Relaxed structures: Hg2SSe

In Hg2SSe, one Se atom in 9 was replaced by Br or I. All runs used one cell of 36 atoms, in which the atoms and the lattice relaxed.

Br substituting for Se in Hg2SSe (P3m1), 1 in 9, relaxed in r2SCAN (VASP):
{"group": "R3m", "cell": {"a": 12.927, "c": 21.155}, "sites": [["Br", "3a", 0, 0, 0.5958], ["Hg", "3a", 0, 0, 0.0597], ["Hg", "3a", 0, 0, 0.3951], ["Hg", "3a", 0, 0, 0.7388], ["Hg", "9b", "5/24", 0.4167, 0.2134], ["Hg", "9b", 0.2194, 0.1097, 0.8816], ["Hg", "9b", 0.2222, 0.4444, 0.8882], ["Hg", "18c", 0.005, 0.3361, 0.727], ["S", "9b", 0.2203, 0.1101, 0.0985], ["S", "9b", 0.2216, 0.4432, 0.0946], ["S", "9b", 0.2216, 0.4432, 0.4267], ["Se", "3a", 0, 0, 0.2668], ["Se", "3a", 0, 0, 0.9312], ["Se", "18c", 0.004, 0.3354, 0.5987]]}

Br substituting for Se in Hg2SSe (P3m1), 1 in 9, relaxed in PBEsol (VASP):
{"group": "R3m", "cell": {"a": 12.819, "c": 20.973}, "sites": [["Br", "3a", 0, 0, 0.5965], ["Hg", "3a", 0, 0, 0.0598], ["Hg", "3a", 0, 0, 0.3943], ["Hg", "3a", 0, 0, 0.7385], ["Hg", "9b", 0.2098, 0.4195, 0.2138], ["Hg", "9b", 0.2197, 0.1098, 0.8819], ["Hg", "9b", 0.2222, 0.4443, 0.8874], ["Hg", "18c", 0.0044, 0.3359, 0.727], ["S", "9b", 0.2204, 0.1102, 0.0981], ["S", "9b", 0.2215, 0.443, 0.4269], ["S", "9b", 0.2218, 0.4436, 0.0945], ["Se", "3a", 0, 0, 0.2663], ["Se", "3a", 0, 0, 0.9314], ["Se", "18c", 0.0037, 0.3355, 0.5988]]}

I substituting for Se in Hg2SSe (P3m1), 1 in 9, relaxed in r2SCAN (VASP):
{"group": "R3m", "cell": {"a": 12.956, "c": 21.228}, "sites": [["Hg", "3a", 0, 0, 0.0581], ["Hg", "3a", 0, 0, 0.3951], ["Hg", "3a", 0, 0, 0.7451], ["Hg", "9b", 0.2062, 0.4124, 0.2103], ["Hg", "9b", 0.2207, 0.1104, 0.2197], ["Hg", "9b", 0.2218, 0.4436, 0.5518], ["Hg", "18c", 0.0044, 0.3336, 0.7266], ["I", "3a", 0, 0, 0.5977], ["S", "9b", 0.2203, 0.1102, 0.0974], ["S", "9b", 0.221, 0.442, 0.0926], ["S", "9b", 0.2212, 0.4425, 0.4297], ["Se", "3a", 0, 0, 0.2664], ["Se", "3a", 0, 0, 0.9307], ["Se", "18c", 0.0006, 0.3322, 0.932]]}

I substituting for Se in Hg2SSe (P3m1), 1 in 9, relaxed in PBEsol (VASP):
{"group": "R3m", "cell": {"a": 12.847, "c": 21.036}, "sites": [["Hg", "3a", 0, 0, 0.0585], ["Hg", "3a", 0, 0, 0.3945], ["Hg", "3a", 0, 0, 0.7438], ["Hg", "9b", 0.2075, 0.415, 0.2112], ["Hg", "9b", 0.221, 0.1105, 0.2193], ["Hg", "9b", 0.2221, 0.4441, 0.5515], ["Hg", "18c", 0.004, 0.3339, 0.7268], ["I", "3a", 0, 0, 0.5981], ["S", "9b", 0.2204, 0.1102, 0.0972], ["S", "9b", 0.2211, 0.4423, 0.4295], ["S", "9b", 0.2212, 0.4424, 0.0928], ["Se", "3a", 0, 0, 0.2661], ["Se", "3a", 0, 0, 0.9309], ["Se", "18c", 0.0007, 0.3319, 0.9321]]}
